Li4BiCr3O8 (R-3m)

The starting structure is that of Li4BiNi3O8 (R-3m), with Ni replaced by Cr.

VASP relaxed the atoms and the lattice in PBE+U, with PBE PAW potentials (Li_sv, O, Cr_pv, Bi), a 520 eV cutoff, Gaussian smearing of 0.05 eV, U = 3.7 eV on Cr d and 5×5×5 k-points along the computed cell's own vectors. r2SCAN was run once at that geometry, with no U, from the same starting spins. Its potential for Cr has the 3p shell in the core. The spins are collinear and spin–orbit coupling is left out, so no moment has an orbital part. An atom's moment is the part within a sphere round it, so the atoms' moments needn't add up to the cell's. In a test, such moments on V to Ni lay typically 0.2 to 0.4 μB from measured ordered moments. In a test, a search of spin orders like the one below ended with antiparallel spins for three in four known antiferromagnets, and with parallel ones for seven in eight ferromagnets.

Computing times, on virtual CPUs of a shared server
Method | k-points | Work | Runs | Total CPU time
PBE+U (VASP) | 5×5×5 | 1 cell of 16 atoms, relaxed | 3 | 19 min
r2SCAN (VASP) | 5×5×5 | 1 cell of 16 atoms, fixed geometry | 1 | 13 min
A total includes any relaxation, mostly from another method's geometry, and further runs for band edges, spin states, other properties or references, whose cells and meshes can differ.

The PBE+U formation energy is against the pure elements, each relaxed by the same method but with no U on Cr. It includes the fitted corrections of Wang et al. (2021) that the Materials Project uses: −0.687 eV for each O and −1.999 eV for each Cr. In a test on known compounds, such values lay typically 0.05 eV per atom from measured enthalpies, and over 0.18 in one case of ten. It doesn't show whether the crystal is stable against other compounds.

The crystal is trigonal (R-3m). Its 16-atom cell in JSON:
{"lattice_angstrom": [[3.1131, 1.7973, 4.9547], [-3.1131, 1.7973, 4.9547], [0.0, -3.5947, 4.9547]], "species": ["Li", "Li", "Li", "Li", "O", "O", "O", "O", "O", "O", "O", "O", "Cr", "Cr", "Cr", "Bi"], "fractional": [[0.0, 0.5, 0.0], [0.0, 0.0, 0.5], [0.5, 0.0, 0.0], [0.5, 0.5, 0.5], [0.2625, 0.7094, 0.2625], [0.2625, 0.2625, 0.7094], [0.7094, 0.2625, 0.2625], [0.7407, 0.7407, 0.7407], [0.2593, 0.2593, 0.2593], [0.2906, 0.7375, 0.7375], [0.7375, 0.7375, 0.2906], [0.7375, 0.2906, 0.7375], [0.0, 0.5, 0.5], [0.5, 0.5, 0.0], [0.5, 0.0, 0.5], [0.0, 0.0, 0.0]]}

Spin moments in μB, in the same order of atoms:
PBE+U: 0.00 0.00 0.00 0.00 −0.01 −0.01 −0.01 −0.04 −0.04 −0.01 −0.01 −0.01 2.97 2.97 2.97 −0.01
r2SCAN: 0.00 0.00 0.00 0.00 0.02 0.02 0.02 −0.01 −0.01 0.02 0.02 0.02 2.90 2.90 2.90 −0.02

Property | Method and value
Net spin moment of the 16-atom cell | PBE+U gives 9.00 μB, r2SCAN gives 9.00 μB
Formation energy | PBE+U gives −2.125 eV/atom
Volume | PBE+U gives 10.40 Å³ per atom

In PBE+U the state given has parallel spins, and a gap at the computed k-points. Its spins started with sizes of 4 μB on Cr. The crystal was first relaxed from a start with parallel spins, and one other pattern of signs was then tried at that geometry. The first state is the one given. The other had antiparallel spins that don't cancel, with a net moment of 3.00 μB for this cell, and lay 5 meV per atom of Cr above it. So small a difference leaves the true order open. The relaxation kept the symmetry of the atoms and their starting spins. Any distortions of under 0.02 Å were then averaged out.